Relaxed structures: Ti2Rh2CoCuAl2

In Ti2Rh2CoCuAl2, every Rh atom was replaced by Ru or Ag. Each began in the structure of Ti2Rh2CoCuAl2, and the atoms and the lattice relaxed within its symmetry.

Ti2Rh2CoCuAl2 (P-4m2), spin-polarized, relaxed in LDA (our DFT code):
{"group": "P-4m2", "cell": {"a": 4.184, "c": 5.921}, "sites": [["Al", "2g", 0, 0.5, 0.7492], ["Co", "1a", 0, 0, 0], ["Cu", "1c", 0.5, 0.5, 0.5], ["Rh", "1b", 0.5, 0.5, 0], ["Rh", "1d", 0, 0, 0.5], ["Ti", "2g", 0, 0.5, 0.244]]}

Ti2Rh2CoCuAl2 (P-4m2), spin-polarized, relaxed in HSE06 (our DFT code):
{"group": "P-4m2", "cell": {"a": 4.241, "c": 6.065}, "sites": [["Al", "2g", 0, 0.5, 0.7515], ["Co", "1a", 0, 0, 0], ["Cu", "1c", 0.5, 0.5, 0.5], ["Rh", "1b", 0.5, 0.5, 0], ["Rh", "1d", 0, 0, 0.5], ["Ti", "2g", 0, 0.5, 0.2448]]}

Ti2Ru2CoCuAl2 (P-4m2), relaxed in LDA (our DFT code):
{"group": "P-4m2", "cell": {"a": 4.155, "c": 5.933}, "sites": [["Al", "2g", 0, 0.5, 0.75], ["Co", "1a", 0, 0, 0], ["Cu", "1c", 0.5, 0.5, 0.5], ["Ru", "1b", 0.5, 0.5, 0], ["Ru", "1d", 0, 0, 0.5], ["Ti", "2g", 0, 0.5, 0.2435]]}

Ti2Ru2CoCuAl2 (P-4m2), relaxed in r2SCAN (our DFT code):
{"group": "P-4m2", "cell": {"a": 4.211, "c": 6.004}, "sites": [["Al", "2g", 0, 0.5, 0.7505], ["Co", "1a", 0, 0, 0], ["Cu", "1c", 0.5, 0.5, 0.5], ["Ru", "1b", 0.5, 0.5, 0], ["Ru", "1d", 0, 0, 0.5], ["Ti", "2g", 0, 0.5, 0.2447]]}

Ti2Ru2CoCuAl2 (P-4m2), relaxed in HSE06 (our DFT code):
{"group": "P-4m2", "cell": {"a": 4.21, "c": 5.971}, "sites": [["Al", "2g", 0, 0.5, 0.7508], ["Co", "1a", 0, 0, 0], ["Cu", "1c", 0.5, 0.5, 0.5], ["Ru", "1b", 0.5, 0.5, 0], ["Ru", "1d", 0, 0, 0.5], ["Ti", "2g", 0, 0.5, 0.2453]]}

Ti2Ag2CoCuAl2 (P-4m2), spin-polarized, relaxed in LDA (our DFT code):
{"group": "P-4m2", "cell": {"a": 4.278, "c": 6.1}, "sites": [["Ag", "1b", 0.5, 0.5, 0], ["Ag", "1d", 0, 0, 0.5], ["Al", "2g", 0, 0.5, 0.7521], ["Co", "1a", 0, 0, 0], ["Cu", "1c", 0.5, 0.5, 0.5], ["Ti", "2g", 0, 0.5, 0.2397]]}

Ti2Ag2CoCuAl2 (P-4m2), spin-polarized, relaxed in r2SCAN (our DFT code) (doubtful):
{"group": "P-4m2", "cell": {"a": 4.395, "c": 6.127}, "sites": [["Ag", "1b", 0.5, 0.5, 0], ["Ag", "1d", 0, 0, 0.5], ["Al", "2g", 0, 0.5, 0.7521], ["Co", "1a", 0, 0, 0], ["Cu", "1c", 0.5, 0.5, 0.5], ["Ti", "2g", 0, 0.5, 0.2438]]}

Ti2Ag2CoCuAl2 (P-4m2), spin-polarized, relaxed in HSE06 (our DFT code) (doubtful):
{"group": "P-4m2", "cell": {"a": 4.402, "c": 6.208}, "sites": [["Ag", "1b", 0.5, 0.5, 0], ["Ag", "1d", 0, 0, 0.5], ["Al", "2g", 0, 0.5, 0.7508], ["Co", "1a", 0, 0, 0], ["Cu", "1c", 0.5, 0.5, 0.5], ["Ti", "2g", 0, 0.5, 0.2458]]}

Ti2Ag2CoCuAl2 (P-4m2), held on the lattice of Ti2Rh2CoCuAl2, relaxed in PBEsol (VASP):
{"group": "P-4m2", "cell": {"a": 4.221, "c": 5.991}, "sites": [["Ag", "1b", 0.5, 0.5, 0], ["Ag", "1d", 0, 0, 0.5], ["Al", "2g", 0, 0.5, 0.7517], ["Co", "1a", 0, 0, 0], ["Cu", "1c", 0.5, 0.5, 0.5], ["Ti", "2g", 0, 0.5, 0.2412]]}

Ti2Ag2CoCuAl2 (P-4m2), held on the lattice of Ti2Rh2CoCuAl2, relaxed in LDA (our DFT code):
{"group": "P-4m2", "cell": {"a": 4.184, "c": 5.922}, "sites": [["Ag", "1b", 0.5, 0.5, 0], ["Ag", "1d", 0, 0, 0.5], ["Al", "2g", 0, 0.5, 0.7515], ["Co", "1a", 0, 0, 0], ["Cu", "1c", 0.5, 0.5, 0.5], ["Ti", "2g", 0, 0.5, 0.2415]]}

Ti2Ag2CoCuAl2 (P-4m2), held on the lattice of Ti2Rh2CoCuAl2, relaxed in r2SCAN (our DFT code):
{"group": "P-4m2", "cell": {"a": 4.248, "c": 6.021}, "sites": [["Ag", "1b", 0.5, 0.5, 0], ["Ag", "1d", 0, 0, 0.5], ["Al", "2g", 0, 0.5, 0.7514], ["Co", "1a", 0, 0, 0], ["Cu", "1c", 0.5, 0.5, 0.5], ["Ti", "2g", 0, 0.5, 0.2409]]}

Ti2Ag2CoCuAl2 (P-4m2), held on the lattice of Ti2Rh2CoCuAl2, relaxed in HSE06 (our DFT code):
{"group": "P-4m2", "cell": {"a": 4.241, "c": 6.065}, "sites": [["Ag", "1b", 0.5, 0.5, 0], ["Ag", "1d", 0, 0, 0.5], ["Al", "2g", 0, 0.5, 0.7513], ["Co", "1a", 0, 0, 0], ["Cu", "1c", 0.5, 0.5, 0.5], ["Ti", "2g", 0, 0.5, 0.2381]]}
